Relaxed structures: Cd5SeTe4

In Cd5SeTe4, every Cd atom was replaced by Zn or Hg. Each began in the structure of Cd5SeTe4, and the atoms and the lattice relaxed within its symmetry.

Cd5SeTe4 (Imm2), relaxed in PBEsol (our DFT code):
{"group": "Imm2", "cell": {"a": 4.535, "b": 22.67, "c": 6.393}, "sites": [["Cd", "2a", 0, 0, 0.9749], ["Cd", "4d", 0, 0.2006, 0.0073], ["Cd", "4d", 0, 0.4062, 0.0055], ["Se", "2b", 0, 0.5, 0.2517], ["Te", "4d", 0, 0.0971, 0.2483], ["Te", "4d", 0, 0.303, 0.2507]]}

Cd5SeTe4 (Imm2), relaxed in vdW-DF-cx (VASP):
{"group": "Imm2", "cell": {"a": 4.558, "b": 22.784, "c": 6.423}, "sites": [["Cd", "2a", 0, 0, 0.9749], ["Cd", "4d", 0, 0.2008, 0.0077], ["Cd", "4d", 0, 0.4063, 0.005], ["Se", "2b", 0, 0.5, 0.252], ["Te", "4d", 0, 0.0971, 0.248], ["Te", "4d", 0, 0.3032, 0.2508]]}

Cd5SeTe4 (Imm2), relaxed in SCAN+rVV10 (VASP):
{"group": "Imm2", "cell": {"a": 4.542, "b": 22.689, "c": 6.422}, "sites": [["Cd", "2a", 0, 0, 0.0232], ["Cd", "4d", 0, 0.2011, 0.9928], ["Cd", "4d", 0, 0.4064, 0.996], ["Se", "2b", 0, 0.5, 0.7473], ["Te", "4d", 0, 0.0973, 0.7518], ["Te", "4d", 0, 0.3033, 0.7491]]}

Cd5SeTe4 (Imm2), relaxed in PBEsol+D3(BJ) (SIESTA):
{"group": "Imm2", "cell": {"a": 4.51, "b": 22.553, "c": 6.351}, "sites": [["Cd", "2a", 0, 0, 0.0254], ["Cd", "4d", 0, 0.2011, 0.9916], ["Cd", "4d", 0, 0.4063, 0.9956], ["Se", "2b", 0, 0.5, 0.7476], ["Te", "4d", 0, 0.0972, 0.7525], ["Te", "4d", 0, 0.3035, 0.7489]]}

Zn5SeTe4 (Imm2), relaxed in r2SCAN (our DFT code):
{"group": "Imm2", "cell": {"a": 4.266, "b": 21.32, "c": 6.011}, "sites": [["Se", "2b", 0, 0.5, 0.7494], ["Te", "4d", 0, 0.097, 0.7512], ["Te", "4d", 0, 0.3028, 0.7496], ["Zn", "2a", 0, 0, 0.0253], ["Zn", "4d", 0, 0.2004, 0.9937], ["Zn", "4d", 0, 0.4067, 0.9932]]}

Zn5SeTe4 (Imm2), relaxed in SCAN+rVV10 (VASP):
{"group": "Imm2", "cell": {"a": 4.234, "b": 21.176, "c": 5.959}, "sites": [["Se", "2b", 0, 0.5, 0.2514], ["Te", "4d", 0, 0.097, 0.2492], ["Te", "4d", 0, 0.3027, 0.2497], ["Zn", "2a", 0, 0, 0.9755], ["Zn", "4d", 0, 0.2, 0.0055], ["Zn", "4d", 0, 0.4067, 0.0071]]}

Zn5SeTe4 (Imm2), relaxed in PBEsol+D3(BJ) (SIESTA):
{"group": "Imm2", "cell": {"a": 4.237, "b": 21.185, "c": 5.963}, "sites": [["Se", "2b", 0, 0.5, 0.7479], ["Te", "4d", 0, 0.0969, 0.7517], ["Te", "4d", 0, 0.3034, 0.7498], ["Zn", "2a", 0, 0, 0.027], ["Zn", "4d", 0, 0.2008, 0.9925], ["Zn", "4d", 0, 0.4073, 0.9936]]}

Hg5SeTe4 (Imm2), relaxed in PBEsol (our DFT code):
{"group": "Imm2", "cell": {"a": 4.557, "b": 22.76, "c": 6.418}, "sites": [["Hg", "2a", 0, 0, 0.023], ["Hg", "4d", 0, 0.2015, 0.9916], ["Hg", "4d", 0, 0.4057, 0.9969], ["Se", "2b", 0, 0.5, 0.7495], ["Te", "4d", 0, 0.0976, 0.7524], ["Te", "4d", 0, 0.3032, 0.748]]}

Hg5SeTe4 (Imm2), relaxed in vdW-DF-cx (VASP):
{"group": "Imm2", "cell": {"a": 4.584, "b": 22.888, "c": 6.45}, "sites": [["Hg", "2a", 0, 0, 0.9776], ["Hg", "4d", 0, 0.2027, 0.0096], ["Hg", "4d", 0, 0.4063, 0.0012], ["Se", "2b", 0, 0.5, 0.2514], ["Te", "4d", 0, 0.0979, 0.2466], ["Te", "4d", 0, 0.304, 0.253]]}

Hg5SeTe4 (Imm2), relaxed in SCAN+rVV10 (VASP):
{"group": "Imm2", "cell": {"a": 4.533, "b": 22.633, "c": 6.381}, "sites": [["Hg", "2a", 0, 0, 0.9803], ["Hg", "4d", 0, 0.2026, 0.0101], ["Hg", "4d", 0, 0.4048, 0.9997], ["Se", "2b", 0, 0.5, 0.249], ["Te", "4d", 0, 0.098, 0.2467], ["Te", "4d", 0, 0.3035, 0.2538]]}

Hg5SeTe4 (Imm2), relaxed in PBEsol+D3(BJ) (SIESTA):
{"group": "Imm2", "cell": {"a": 4.551, "b": 22.735, "c": 6.406}, "sites": [["Hg", "2a", 0, 0, 0.9766], ["Hg", "4d", 0, 0.2022, 0.0088], ["Hg", "4d", 0, 0.4064, 0.0026], ["Se", "2b", 0, 0.5, 0.2527], ["Te", "4d", 0, 0.0978, 0.2467], ["Te", "4d", 0, 0.3039, 0.2522]]}

Hg5SeTe4 (Imm2), held on the lattice of Cd5SeTe4, relaxed in r2SCAN (our DFT code):
{"group": "Imm2", "cell": {"a": 4.581, "b": 22.905, "c": 6.457}, "sites": [["Hg", "2a", 0, 0, 0.0228], ["Hg", "4d", 0, 0.2023, 0.9904], ["Hg", "4d", 0, 0.4062, 0.998], ["Se", "2b", 0, 0.5, 0.7493], ["Te", "4d", 0, 0.0977, 0.7532], ["Te", "4d", 0, 0.3037, 0.7475]]}

Hg5SeTe4 (Imm2), held on the lattice of Cd5SeTe4, relaxed in PBEsol (our DFT code):
{"group": "Imm2", "cell": {"a": 4.535, "b": 22.67, "c": 6.393}, "sites": [["Hg", "2a", 0, 0, 0.9766], ["Hg", "4d", 0, 0.2017, 0.009], ["Hg", "4d", 0, 0.4058, 0.0029], ["Se", "2b", 0, 0.5, 0.2506], ["Te", "4d", 0, 0.0976, 0.2472], ["Te", "4d", 0, 0.3034, 0.2522]]}

Hg5SeTe4 (Imm2), held on the lattice of Cd5SeTe4, relaxed in SCAN+rVV10 (VASP):
{"group": "Imm2", "cell": {"a": 4.543, "b": 22.689, "c": 6.42}, "sites": [["Hg", "2a", 0, 0, 0.9806], ["Hg", "4d", 0, 0.2025, 0.01], ["Hg", "4d", 0, 0.4047, 0], ["Se", "2b", 0, 0.5, 0.2488], ["Te", "4d", 0, 0.098, 0.2468], ["Te", "4d", 0, 0.3034, 0.2536]]}

Hg5SeTe4 (Imm2), held on the lattice of Cd5SeTe4, relaxed in PBEsol+D3(BJ) (SIESTA):
{"group": "Imm2", "cell": {"a": 4.51, "b": 22.549, "c": 6.351}, "sites": [["Hg", "2a", 0, 0, 0.0211], ["Hg", "4d", 0, 0.204, 0.9904], ["Hg", "4d", 0, 0.4076, 0.9996], ["Se", "2b", 0, 0.5, 0.7451], ["Te", "4d", 0, 0.0986, 0.7548], ["Te", "4d", 0, 0.3053, 0.747]]}
